Orthorhombic HoCoCrSi2 from first principles

The starting structure is that of Ho2Co3Si5 (Ibam), with the Co on one of its sites replaced by Cr, and the Si on one of its sites replaced by Cr.

VASP relaxed the atoms and the lattice in PBE, with PBE PAW potentials (Si, Cr_pv, Co, Ho_3), a 520 eV cutoff, Gaussian smearing of 0.1 eV and 5×5×5 k-points along the computed cell's own vectors. The spins are collinear and spin–orbit coupling is left out, so no moment has an orbital part. An atom's moment is the part within a sphere round it, so the atoms' moments needn't add up to the cell's. In a test, a search of spin orders like the one below ended with antiparallel spins for three in four known antiferromagnets, and with parallel ones for seven in eight ferromagnets.

Computing times, on virtual CPUs of a shared server
Method | k-points | Work | Runs | Total CPU time
PBE (VASP) | 5×5×5 | 1 cell of 20 atoms, relaxed | 5 | 6.8 h
A total includes any relaxation, mostly from another method's geometry, and further runs for band edges, spin states, other properties or references, whose cells and meshes can differ.

The 4f electrons of Ho are frozen in the core, as in Ho³⁺, so no computed moment includes theirs. By Hund's rules the free ion has 10 μB, from spin and orbit together, and a crystal's field can lower that. The PBE formation energy is against the pure elements, each relaxed by the same method, and has no fitted corrections. In a test on known compounds, such values lay typically 0.05 eV per atom from measured enthalpies, and over 0.18 in one case of ten. It doesn't show whether the crystal is stable against other compounds.

The crystal is orthorhombic, Ibam (No. 72), with a = 9.868 Å, b = 11.037 Å, c = 5.571 Å. These and the sites are of the conventional cell, and the computed one has 20 atoms.

Element | Site | Position | Spin moment in PBE, without the 4f electrons of Ho (μB)
Si | 8g | 0, 0.2437, 1/4 | 0.00
Si | 8j | 0.1553, 0.1090, 0 | 0.00
Cr | 4b | 0, 1/2, 1/4 | 0.00
Cr | 4a | 0, 0, 1/4 | 0.00
Co | 8j | 0.3851, 0.1232, 0 | 0.00
Ho | 8j | 0.2465, 0.3673, 0 | 0.00

Property | Method and value
Net spin moment of the 20-atom cell, without the 4f electrons of Ho | PBE gives 0.00 μB
Formation energy | PBE gives −0.479 eV/atom
Volume | PBE gives 15.17 Å³ per atom

In PBE the state given has no atom with a moment of 0.1 μB or more, and no gap or one of under 0.1 eV. Its spins started with sizes of 3 μB on Cr and 2.5 μB on Co. The crystal was first relaxed from a start with parallel spins, and two other patterns of signs were then tried at that geometry. The first state is the one given. The nearest other had antiparallel spins that cancel, and lay within 1 meV per atom of Co or Cr of it, above or below. So small a difference leaves the true order open. The relaxation kept the symmetry of the atoms and their starting spins. Any distortions of under 0.02 Å were then averaged out.